Relaxed structures: Mo3RuCN

A uniaxial stress strained Mo3RuCN along [100]. Positive strain is tensile. Indices refer to the conventional cell of the ordered crystal (Imm2). On the tetragonal axes of the simpler crystal in which Mo and Ru aren't told apart, [100] is of the type <100>. The atoms and the rest of the lattice relaxed, so that the only stress is the imposed one.

Mo3RuCN (Imm2), relaxed in r2SCAN (VASP):
{"group": "Imm2", "cell": {"a": 4.167, "b": 4.184, "c": 8.275}, "sites": [["C", "2a", 0, 0, 0.4892], ["Mo", "2a", 0, 0, 0.2355], ["Mo", "2a", 0, 0, 0.7445], ["Mo", "2b", 0, 0.5, 0.5009], ["N", "2b", 0, 0.5, 0.7601], ["Ru", "2b", 0, 0.5, 0.0198]]}

Mo3RuCN (Imm2), relaxed in PBEsol (VASP):
{"group": "Imm2", "cell": {"a": 4.139, "b": 4.159, "c": 8.215}, "sites": [["C", "2a", 0, 0, 0.4898], ["Mo", "2a", 0, 0, 0.2359], ["Mo", "2a", 0, 0, 0.7451], ["Mo", "2b", 0, 0.5, 0.5012], ["N", "2b", 0, 0.5, 0.7597], ["Ru", "2b", 0, 0.5, 0.0183]]}

Mo3RuCN (Imm2), -1% uniaxial strain along [100], relaxed in r2SCAN (VASP):
{"group": "Imm2", "cell": {"a": 4.124, "b": 4.185, "c": 8.321}, "sites": [["C", "2a", 0, 0, 0.4883], ["Mo", "2a", 0, 0, 0.2347], ["Mo", "2a", 0, 0, 0.7437], ["Mo", "2b", 0, 0.5, 0.5017], ["N", "2b", 0, 0.5, 0.7611], ["Ru", "2b", 0, 0.5, 0.0205]]}

Mo3RuCN (Imm2), -1% uniaxial strain along [100], relaxed in PBEsol (VASP):
{"group": "Imm2", "cell": {"a": 4.097, "b": 4.16, "c": 8.259}, "sites": [["C", "2a", 0, 0, 0.4888], ["Mo", "2a", 0, 0, 0.2353], ["Mo", "2a", 0, 0, 0.7442], ["Mo", "2b", 0, 0.5, 0.502], ["N", "2b", 0, 0.5, 0.7607], ["Ru", "2b", 0, 0.5, 0.019]]}

Mo3RuCN (Imm2), -0.5% uniaxial strain along [100], relaxed in r2SCAN (VASP):
{"group": "Imm2", "cell": {"a": 4.145, "b": 4.185, "c": 8.298}, "sites": [["C", "2a", 0, 0, 0.4888], ["Mo", "2a", 0, 0, 0.2351], ["Mo", "2a", 0, 0, 0.7441], ["Mo", "2b", 0, 0.5, 0.5013], ["N", "2b", 0, 0.5, 0.7606], ["Ru", "2b", 0, 0.5, 0.0202]]}

Mo3RuCN (Imm2), -0.5% uniaxial strain along [100], relaxed in PBEsol (VASP):
{"group": "Imm2", "cell": {"a": 4.118, "b": 4.16, "c": 8.238}, "sites": [["C", "2a", 0, 0, 0.4893], ["Mo", "2a", 0, 0, 0.2356], ["Mo", "2a", 0, 0, 0.7446], ["Mo", "2b", 0, 0.5, 0.5016], ["N", "2b", 0, 0.5, 0.7602], ["Ru", "2b", 0, 0.5, 0.0187]]}

Mo3RuCN (Imm2), +0.5% uniaxial strain along [100], relaxed in r2SCAN (VASP):
{"group": "Imm2", "cell": {"a": 4.184, "b": 4.187, "c": 8.254}, "sites": [["C", "2a", 0, 0, 0.5102], ["Mo", "2a", 0, 0, 0.255], ["Mo", "2a", 0, 0, 0.7642], ["Mo", "2b", 0, 0.5, 0.9997], ["N", "2b", 0, 0.5, 0.7404], ["Ru", "2b", 0, 0.5, 0.4805]]}

Mo3RuCN (Imm2), +0.5% uniaxial strain along [100], relaxed in PBEsol (VASP):
{"group": "Imm2", "cell": {"a": 4.158, "b": 4.159, "c": 8.195}, "sites": [["C", "2a", 0, 0, 0.5097], ["Mo", "2a", 0, 0, 0.2545], ["Mo", "2a", 0, 0, 0.7638], ["Mo", "2b", 0, 0.5, 0.9992], ["N", "2b", 0, 0.5, 0.7407], ["Ru", "2b", 0, 0.5, 0.4821]]}

Mo3RuCN (Imm2), +1% uniaxial strain along [100], relaxed in r2SCAN (VASP):
{"group": "Imm2", "cell": {"a": 4.183, "b": 4.208, "c": 8.231}, "sites": [["C", "2a", 0, 0, 0.5097], ["Mo", "2a", 0, 0, 0.2545], ["Mo", "2a", 0, 0, 0.7639], ["Mo", "2b", 0, 0.5, 0.0002], ["N", "2b", 0, 0.5, 0.741], ["Ru", "2b", 0, 0.5, 0.4808]]}

Mo3RuCN (Imm2), +1% uniaxial strain along [100], relaxed in PBEsol (VASP):
{"group": "Imm2", "cell": {"a": 4.158, "b": 4.18, "c": 8.174}, "sites": [["C", "2a", 0, 0, 0.5093], ["Mo", "2a", 0, 0, 0.254], ["Mo", "2a", 0, 0, 0.7635], ["Mo", "2b", 0, 0.5, 0.9996], ["N", "2b", 0, 0.5, 0.7412], ["Ru", "2b", 0, 0.5, 0.4824]]}

Mo3RuCN (Imm2), +1% uniaxial strain along [100], other dimensions held, relaxed in r2SCAN (VASP):
{"group": "Imm2", "cell": {"a": 4.184, "b": 4.208, "c": 8.277}, "sites": [["C", "2a", 0, 0, 0.5102], ["Mo", "2a", 0, 0, 0.2556], ["Mo", "2a", 0, 0, 0.7641], ["Mo", "2b", 0, 0.5, 0.9991], ["N", "2b", 0, 0.5, 0.7407], ["Ru", "2b", 0, 0.5, 0.4804]]}

Mo3RuCN (Imm2), +1% uniaxial strain along [100], other dimensions held, relaxed in PBEsol (VASP):
{"group": "Imm2", "cell": {"a": 4.159, "b": 4.18, "c": 8.215}, "sites": [["C", "2a", 0, 0, 0.5097], ["Mo", "2a", 0, 0, 0.255], ["Mo", "2a", 0, 0, 0.7636], ["Mo", "2b", 0, 0.5, 0.9987], ["N", "2b", 0, 0.5, 0.7409], ["Ru", "2b", 0, 0.5, 0.482]]}
